Relaxed structures: NbSn2Se6

In a sheet of NbSn2Se6, a fraction x of the Nb atoms was replaced by Ta. Every composition used one cell of 18 atoms with 2 of these sites, and the atoms and the in-plane lattice relaxed.

A sheet of NbSn2Se6, relaxed in PBEsol (Quantum ESPRESSO):
18
Lattice="10.2341 0.0043 0 -1.3106 7.2005 0 0 0 16.2708" pbc="T T F"
Se 4.116 2.61 6.51
Se 3.461 6.21 6.51
Se 1.033 0.188 6.596
Se 7.854 1.432 6.621
Se 0.378 3.789 6.596
Se 7.198 5.032 6.621
Sn 3.32 0.605 8.092
Nb -0.328 1.8 8.135
Sn 2.664 4.205 8.092
Nb -0.983 5.4 8.135
Sn 6.259 3 8.178
Sn 5.604 6.6 8.178
Se 1.725 2.173 9.649
Se 1.07 5.773 9.649
Se 8.546 3.416 9.675
Se 7.891 7.016 9.675
Se 5.463 0.995 9.76
Se 4.808 4.595 9.76

A sheet of TaNbSn4Se12, relaxed in PBEsol (Quantum ESPRESSO):
18
Lattice="10.2368 0.0016 0 -1.3129 7.2113 0 0 0 16.2797" pbc="T T F"
Se 4.113 2.61 6.517
Se 3.46 6.22 6.511
Se 1.022 0.195 6.605
Se 7.868 1.434 6.625
Se 0.371 3.784 6.606
Se 7.194 5.036 6.633
Sn 3.322 0.603 8.099
Ta -0.328 1.803 8.14
Sn 2.667 4.213 8.099
Nb -0.985 5.408 8.14
Sn 6.259 3.004 8.181
Sn 5.6 6.605 8.181
Se 1.074 5.782 9.647
Se 1.712 2.174 9.655
Se 8.559 3.412 9.675
Se 7.897 7.034 9.674
Se 5.468 0.997 9.763
Se 4.807 4.598 9.769

A sheet of TaSn2Se6, relaxed in PBEsol (Quantum ESPRESSO):
18
Lattice="10.245 0.0019 0 -1.3136 7.215 0 0 0 16.2797" pbc="T T F"
Se 4.118 2.614 6.512
Se 3.461 6.222 6.512
Se 1.017 0.186 6.609
Se 7.871 1.434 6.632
Se 0.361 3.793 6.609
Se 7.215 5.042 6.632
Sn 3.328 0.606 8.099
Ta -0.328 1.804 8.14
Sn 2.672 4.214 8.099
Ta -0.985 5.411 8.14
Sn 6.26 3.003 8.18
Sn 5.603 6.611 8.18
Se 1.717 2.175 9.648
Se 1.06 5.783 9.648
Se 8.571 3.424 9.671
Se 7.914 7.031 9.671
Se 5.47 0.995 9.767
Se 4.813 4.603 9.767
